Computed properties of YLiS2 (P2/m)

YLiS2 was derived from YCuS2 (P2/m) by replacing Cu by Li.

We optimised the atoms and lattice with plane-wave r2SCAN in our DFT code, keeping the symmetry. We then ran the hybrid HSE06 (VASP) on the result. For comparison we relaxed it with PBEsol (our DFT code).

Computing times, on virtual CPUs of a shared Intel Xeon server
Method | k-points | One run
r2SCAN (our DFT code) | 4×6×4 | 54 s on 1 CPU
PBEsol (our DFT code) | 4×6×4 | 29 s on 1 CPU
HSE06 (VASP) | 2×4×2 | not given
HISS (our DFT code) | 2×4×2 | 73 s on 1 CPU
HSE06+BSE (VASP) | 4×7×4 | not given
One run is the wall time to compute the 8-atom cell from scratch, at fixed geometry with those k-points, plus any analysis of its bands, orbitals and charges, which differs between methods. The time of a method with +BSE in its name includes its semilocal bands and screening, but not the run whose gap it borrows.

A machine-learned potential finds that this structure, once disturbed, distorts and gains at least 20 meV per atom. The formation energy's elemental references include the S8 molecule.

Property | r2SCAN | HSE06 | PBEsol
Band gap (eV) | 2.67 | 3.25 | 2.08
Formation energy (eV/atom) | −2.125 | n/a | −1.883
Volume per atom (Å³) | 22.15 | n/a | 21.41
Mean static permittivity | 12.0 | n/a | 12.8
Harmonic-mean electron mass (m_e) | 0.737 | n/a | 0.671
Harmonic-mean hole mass (m_e) | 0.67 | n/a | 0.60

In r2SCAN the gap is indirect; the valence edge is mainly S p; the conduction edge is mainly Y d. Excitons were added by the Bethe-Salpeter equation (HSE06+BSE, in VASP), on r2SCAN bands moved rigidly to the gap of HSE06. In tests, such excitons' binding energies lay 10 to 90% above those of published calculations. The ions are held still. In a polar crystal their screening weakens the real binding, at times severalfold if it is well under 1 eV. The equation's k-mesh and limited bands can put its refractive index 5% off, or 10% near the absorption edge. HSE06's gap is often 1 to 3 eV too narrow in a wide-gap crystal, and about 1 eV in a thin film, which puts the excitons too low by as much, and an index up to 15% too high. In HSE06+BSE, the lowest direct exciton's binding energy is 0.50 eV and the mean refractive index at 589 nm is 2.50. The binding energy counts from the smallest direct gap, and that exciton is dark or weak.

A sample of this composition has been made, with a cell that fits R-3m (quoted by Havlák et al., 2015).

At 0 K, r2SCAN finds no imaginary vibration at the zone centre, though PBEsol finds almost no stiffness against one strain.

The crystal is monoclinic (P2/m). Its primitive cell in fractional coordinates:
a, b, c = 6.579, 3.939, 6.861 Å; α, β, γ = 90°, 85.38°, 90°
S 0.2313 0 0.6444
S 0.7687 0 0.3556
S 0.2326 0.5 0.1521
S 0.7674 0.5 0.8479
Li 0.4134 0 0.2943
Li 0.5866 0 0.7057
Y 0 0 0
Y 0 0.5 0.5

Li has 4 S at 2.41 to 2.60 Å; Y has 6 S at 2.72 to 2.77 Å.